Relaxed structures: Si3CSn2

One point defect at a time was put into Si3CSn2: C vacancy; Si vacancy (site 3 of 3). The perfect cell has 36 atoms. Its lattice was held, and the atoms relaxed.

Si3CSn2 (Cm), relaxed in r2SCAN:
{"group": "Cm", "cell": {"a": 12.656, "b": 3.869, "c": 5.509, "beta": 115.15}, "sites": [["C", "2a", 0.4985, 0.5, 0.5375], ["Si", "2a", 0.1454, 0, 0.8369], ["Si", "2a", 0.3269, 0, 0.8085], ["Si", "2a", 0.364, 0.5, 0.6046], ["Sn", "2a", 0.1763, 0.5, 0.1604], ["Sn", "2a", 0.4888, 0, 0.302]]}

Si3CSn2 (Cm), relaxed in PBEsol:
{"group": "Cm", "cell": {"a": 12.618, "b": 3.847, "c": 5.496, "beta": 115.16}, "sites": [["C", "2a", 0.4985, 0.5, 0.536], ["Si", "2a", 0.1453, 0, 0.8352], ["Si", "2a", 0.3269, 0, 0.8085], ["Si", "2a", 0.3646, 0.5, 0.6056], ["Sn", "2a", 0.1766, 0.5, 0.1622], ["Sn", "2a", 0.4882, 0, 0.3025]]}

A neutral C vacancy in Si3CSn2 (Cm), 36-atom cell, relaxed in r2SCAN (doubtful: the result may have an error that comes from the set-up or the analysis):
35
Lattice="4.007 5.8029 4.9705 -4.007 5.8029 -4.9705 -4.6417 0 9.9929" pbc="T T T"
Si -3.273 5.803 -3.219
Sn -1.97 5.803 -0.939
Si -2.247 3.858 0.784
Si -2.247 7.747 0.784
Si -5.527 5.803 1.948
Si 0.796 3.898 1.974
Si 0.796 7.708 1.974
C -1.075 3.943 2.264
C -7.376 5.803 2.323
C -1.075 7.663 2.264
Sn -1.552 2.04 3.417
Sn -1.552 9.565 3.417
Sn -1.445 5.803 3.527
Sn -4.178 5.803 4.176
Sn 2.138 4.065 4.251
Sn 2.138 7.541 4.251
Si -4.551 3.881 5.815
Si -4.551 7.725 5.815
Si -0.615 1.96 5.9
Si -0.615 9.646 5.9
Si -6.886 3.843 5.953
Si -0.401 5.803 6.014
Si -6.886 7.763 5.953
Si 2.276 5.803 6.547
Si -1.524 3.902 6.957
Si -1.524 7.704 6.957
C -3.387 3.886 7.291
C -3.387 7.72 7.291
Sn -3.814 1.943 8.465
Sn -3.844 5.803 8.467
Sn -3.814 9.663 8.465
Sn -0.202 3.842 9.176
Sn -0.202 7.764 9.176
Si -0.53 5.803 10.775
Si -2.899 5.803 10.918

A neutral C vacancy in Si3CSn2 (Cm), 36-atom cell, relaxed in PBEsol (doubtful: the result may have an error that comes from the set-up or the analysis):
35
Lattice="3.9939 5.7702 4.9569 -3.9939 5.7702 -4.9569 -4.6302 0 9.9684" pbc="T T T"
Si -3.314 5.77 -3.212
Sn -1.976 5.77 -0.955
Si -2.239 3.839 0.785
Si -2.239 7.702 0.785
Si -5.516 5.77 1.936
Si 0.794 3.872 1.967
Si 0.794 7.668 1.967
C -1.07 3.924 2.262
C -7.356 5.77 2.331
C -1.07 7.616 2.262
Sn -1.516 2.018 3.401
Sn -1.516 9.522 3.401
Sn -1.428 5.77 3.517
Sn 2.118 4.057 4.242
Sn -4.163 5.77 4.155
Sn 2.118 7.484 4.242
Si -4.542 3.861 5.814
Si -4.542 7.68 5.814
Si -0.612 1.953 5.888
Si -6.874 3.827 5.946
Si -6.874 7.713 5.946
Si -0.612 9.587 5.888
Si -0.374 5.77 5.989
Si 2.212 5.77 6.508
Si -1.52 3.887 6.935
Si -1.52 7.654 6.935
C -3.377 3.867 7.283
C -3.377 7.674 7.283
Sn -3.804 1.933 8.447
Sn -3.804 9.608 8.447
Sn -3.832 5.77 8.452
Sn -0.189 3.818 9.142
Sn -0.189 7.722 9.142
Si -0.527 5.77 10.759
Si -2.885 5.77 10.895

A neutral Si vacancy (site 3 of 3) in Si3CSn2 (Cm), 36-atom cell, relaxed in r2SCAN:
35
Lattice="4.007 5.8029 4.9705 -4.007 5.8029 -4.9705 -4.6417 0 9.9929" pbc="T T T"
Si -3.158 5.803 -3.002
C -4.999 5.803 -2.653
Sn -1.832 5.803 -0.782
Si -2.227 3.87 0.863
Si -2.227 7.736 0.863
Si -4.587 3.864 0.967
Si -4.587 7.741 0.967
Si 0.783 3.856 1.96
Si -5.523 5.803 2.023
Si 0.783 7.749 1.96
C -1.058 3.814 2.312
C -7.385 5.803 2.328
C -1.058 7.792 2.312
Sn -1.466 1.922 3.474
Sn -1.466 9.684 3.474
Sn -1.251 5.803 3.733
Sn 2.07 3.928 4.206
Sn -4.061 5.803 4.151
Sn 2.07 7.678 4.206
Si -4.551 3.883 5.767
Si -4.551 7.722 5.767
Si -6.898 3.861 5.951
Si 1.696 5.803 5.951
Si -6.898 7.745 5.951
Si -1.544 3.858 6.933
Si -1.544 7.748 6.933
C -3.391 3.876 7.254
C -3.391 7.73 7.254
Sn -3.833 1.927 8.476
Sn -3.782 5.803 8.463
Sn -3.833 9.678 8.476
Sn -0.179 3.898 9.11
Sn -0.179 7.708 9.11
Si -0.546 5.803 10.789
Si -2.907 5.803 10.942

A neutral Si vacancy (site 3 of 3) in Si3CSn2 (Cm), 36-atom cell, relaxed in PBEsol:
35
Lattice="3.9939 5.7702 4.9569 -3.9939 5.7702 -4.9569 -4.6302 0 9.9684" pbc="T T T"
Si -3.186 5.77 -3.012
C -5.016 5.77 -2.64
Sn -1.835 5.77 -0.802
Si -2.216 3.825 0.869
Si -2.216 7.715 0.869
Si -4.568 3.795 1.004
Si -4.568 7.746 1.004
Si 0.792 3.841 1.958
Si -5.493 5.77 1.996
Si 0.792 7.699 1.958
C -1.047 3.799 2.314
C -7.347 5.77 2.32
C -1.047 7.741 2.314
Sn -1.435 1.919 3.493
Sn -1.435 9.622 3.493
Sn -1.23 5.77 3.728
Sn -4.039 5.77 4.12
Sn 2.064 4.019 4.211
Sn 2.064 7.522 4.211
Si -4.54 3.861 5.762
Si -4.54 7.679 5.762
Si -6.881 3.838 5.933
Si -6.881 7.702 5.933
Si 1.451 5.77 6.146
Si -1.512 3.99 6.832
Si -1.512 7.55 6.832
C -3.367 3.859 7.228
C -3.367 7.681 7.228
Sn -3.807 1.931 8.433
Sn -3.768 5.77 8.428
Sn -3.807 9.609 8.433
Sn -0.185 3.873 9.046
Sn -0.185 7.667 9.046
Si -0.53 5.77 10.761
Si -2.889 5.77 10.903
